Relaxed structures: Cu2CdGeS4

The amount of Au in Cu2CdGeS4 was varied, by putting it in place of one Cd atom in cells of 64 and 32 atoms. In each cell the atoms and the lattice relaxed.

Au substituting for Cd in Cu2CdGeS4 (Pmn21), 12.5% Au, relaxed in r2SCAN:
64
Lattice="-7.6838 -6.5253 6.2949 -7.6838 6.5253 -6.2949 -7.6838 -6.5199 -6.2893" pbc="T T T"
Cd -15.368 -2.242 -9.391
Ge -11.52 -2.1 -9.38
Cu -13.441 1.129 -9.413
S -11.527 2.259 -8.799
S -13.293 -1.006 -8.546
Cu -13.452 -1.119 -6.266
Cu -9.606 -1.112 -6.253
Ge -7.684 2.108 -6.256
Cd -11.522 2.232 -6.259
Ge -15.368 -4.382 -6.224
Ge -7.684 -4.416 -6.236
Cd -19.199 -4.291 -6.239
Cd -11.536 -4.291 -6.239
S -15.368 -2.215 -5.66
S -7.684 -2.243 -5.648
S -7.684 4.276 -5.635
S -21.282 -5.513 -5.398
S -17.129 -5.502 -5.382
S -13.606 -5.502 -5.382
S -9.453 -5.513 -5.398
S -13.594 1.015 -5.389
S -9.454 1.02 -5.386
S -11.53 -1.925 -5.324
Au -15.368 -2.311 -3.257
Cd -15.368 -8.741 -3.095
Ge -11.532 -8.625 -3.085
Cu -17.276 -5.377 -3.091
Cu -13.459 -5.377 -3.091
Cu -9.611 -5.397 -3.118
Cd -7.684 -2.222 -3.1
Ge -11.572 -2.082 -3.071
Ge -3.796 -2.082 -3.071
Cu -13.441 1.074 -3.095
Cu -9.618 1.122 -3.103
Cu -5.75 1.122 -3.103
S -11.524 -4.267 -2.504
S -11.538 2.243 -2.5
S -3.83 2.243 -2.5
S -9.759 -7.531 -2.251
S -13.363 -1.05 -2.262
S -17.439 -7.522 -2.242
S -13.297 -7.522 -2.242
S -7.684 -4.593 -2.181
S -15.368 -4.55 -2.183
S -9.764 -1.014 -2.249
S -5.603 -1.014 -2.249
S -7.684 1.917 -2.182
Cu -13.446 -7.637 0.042
Cu -9.6 -7.645 0.029
Cd -11.53 -4.294 0.036
Cu -13.454 -1.132 0.004
Cu -9.597 -1.112 0.031
Cu -5.77 -1.112 0.031
Cu -1.914 -1.132 0.004
Ge -7.684 -4.423 0.067
S -7.684 -2.246 0.647
S -13.598 -5.506 0.909
S -9.457 -5.51 0.906
S -11.522 -8.45 0.971
S -11.526 -1.923 0.958
S -3.841 -1.923 0.958
Cu -9.61 -5.451 3.2
S -9.689 -7.575 4.033
S -7.684 -4.59 4.105

Au substituting for Cd in Cu2CdGeS4 (Pmn21), 12.5% Au, relaxed in PBEsol:
64
Lattice="-7.6161 -6.4812 6.2455 -7.6161 6.4812 -6.2455 -7.6161 -6.4763 -6.2404" pbc="T T T"
Cd -15.232 -2.232 -9.326
Ge -11.419 -2.094 -9.305
Cu -13.321 1.116 -9.337
S -11.424 2.213 -8.726
S -13.195 -0.987 -8.471
Ge -7.616 -4.38 -6.185
Cd -19.029 -4.259 -6.194
Ge -15.232 -4.34 -6.171
Cd -11.435 -4.259 -6.194
Cu -13.338 -1.109 -6.218
Cu -9.52 -1.102 -6.203
Ge -7.616 2.098 -6.212
Cd -11.422 2.221 -6.211
S -15.232 -2.171 -5.585
S -7.616 -2.197 -5.6
S -7.616 4.276 -5.595
S -21.077 -5.49 -5.347
S -16.994 -5.479 -5.332
S -13.471 -5.479 -5.332
S -9.388 -5.49 -5.347
S -11.43 -1.909 -5.308
S -13.458 0.992 -5.337
S -9.387 0.999 -5.336
Au -15.232 -2.275 -3.19
Cd -15.232 -8.689 -3.072
Ge -11.43 -8.575 -3.06
Cu -9.528 -5.366 -3.092
Cu -17.127 -5.349 -3.069
Cu -13.338 -5.349 -3.069
Cd -7.616 -2.213 -3.078
Cu -13.322 1.068 -3.071
Cu -9.532 1.111 -3.079
Cu -5.7 1.111 -3.079
Ge -11.471 -2.076 -3.047
Ge -3.761 -2.076 -3.047
S -11.424 -4.269 -2.481
S -11.435 2.195 -2.477
S -3.797 2.195 -2.477
S -17.268 -7.458 -2.216
S -13.197 -7.458 -2.216
S -9.653 -7.468 -2.225
S -7.616 -4.567 -2.189
S -15.232 -4.514 -2.202
S -13.271 -1.033 -2.24
S -9.662 -0.994 -2.223
S -5.57 -0.994 -2.223
S -7.616 1.902 -2.187
Cu -13.328 -7.583 0.042
Cu -9.51 -7.59 0.028
Cd -11.426 -4.26 0.035
Cu -13.335 -1.117 0.007
Cu -9.511 -1.101 0.031
Cu -5.721 -1.101 0.031
Cu -1.897 -1.117 0.007
Ge -7.616 -4.387 0.068
S -7.616 -2.201 0.646
S -11.418 -8.39 0.938
S -13.462 -5.482 0.909
S -9.39 -5.489 0.909
S -11.425 -1.906 0.925
S -3.807 -1.906 0.925
Cu -9.527 -5.413 3.174
S -9.578 -7.514 4.006
S -7.616 -4.565 4.048

Au substituting for Cd in Cu2CdGeS4 (Pmn21), 25% Au, relaxed in r2SCAN:
32
Lattice="0 -6.5156 6.3046 0 6.5023 6.2906 -7.6632 -0.0067 6.2976" pbc="T T T"
Cd 0 -2.233 3.202
Cu -1.897 1.134 3.207
S -2.073 -1.003 4.045
S 0 1.983 4.106
Cu -5.753 -1.126 6.313
Cu -1.91 -1.123 6.324
Ge 0 2.091 6.339
Cd -3.835 2.213 6.333
Ge 0 -4.388 6.364
S 0 -2.223 6.94
S 0 4.26 6.955
S -1.76 -5.503 7.211
S -5.904 1.006 7.204
S -1.768 1.005 7.208
S -3.831 -1.928 7.262
Au 0 -2.276 9.352
Ge -3.794 -2.091 9.515
Cu -5.766 1.128 9.504
Cu -1.926 1.062 9.505
Ge -3.87 4.418 9.508
S -3.838 -4.278 10.093
S -3.825 2.231 10.086
S -2.003 -1.061 10.341
S -5.59 -1.01 10.343
S -5.66 5.448 10.334
S 0 1.906 10.409
Cu -5.753 -1.13 12.621
Cu -1.91 -1.132 12.611
Cd -3.829 2.206 12.631
S -5.895 0.998 13.506
S -3.832 -1.935 13.559
Cu -5.737 1.056 15.802

Au substituting for Cd in Cu2CdGeS4 (Pmn21), 25% Au, relaxed in PBEsol:
32
Lattice="0 -6.4685 6.2538 0 6.4587 6.2435 -7.5954 -0.0049 6.2487" pbc="T T T"
Cd 0 -2.222 3.166
Cu -1.883 1.118 3.179
S -2.035 -0.985 4.023
S 0 1.975 4.041
Ge 0 -4.343 6.318
Cu -5.701 -1.108 6.265
Cu -1.889 -1.11 6.274
Ge 0 2.083 6.286
Cd -3.801 2.202 6.283
S 0 -2.175 6.914
S 0 4.262 6.898
S -1.76 -5.477 7.163
S -3.796 -1.91 7.178
S -5.836 0.987 7.158
S -1.768 0.985 7.162
Au 0 -2.253 9.312
Ge -3.76 -2.081 9.44
Cu -5.713 1.113 9.427
Cu -1.909 1.058 9.43
Ge -3.836 4.382 9.435
S -3.802 -4.278 10.017
S -3.793 2.185 10.012
S -5.56 -0.99 10.272
S -1.96 -1.04 10.265
S 0 1.893 10.305
S -5.635 5.423 10.26
Cu -5.706 -1.115 12.522
Cu -1.895 -1.113 12.514
Cd -3.795 2.197 12.532
S -3.799 -1.915 13.427
S -5.827 0.98 13.411
Cu -5.686 1.053 15.678
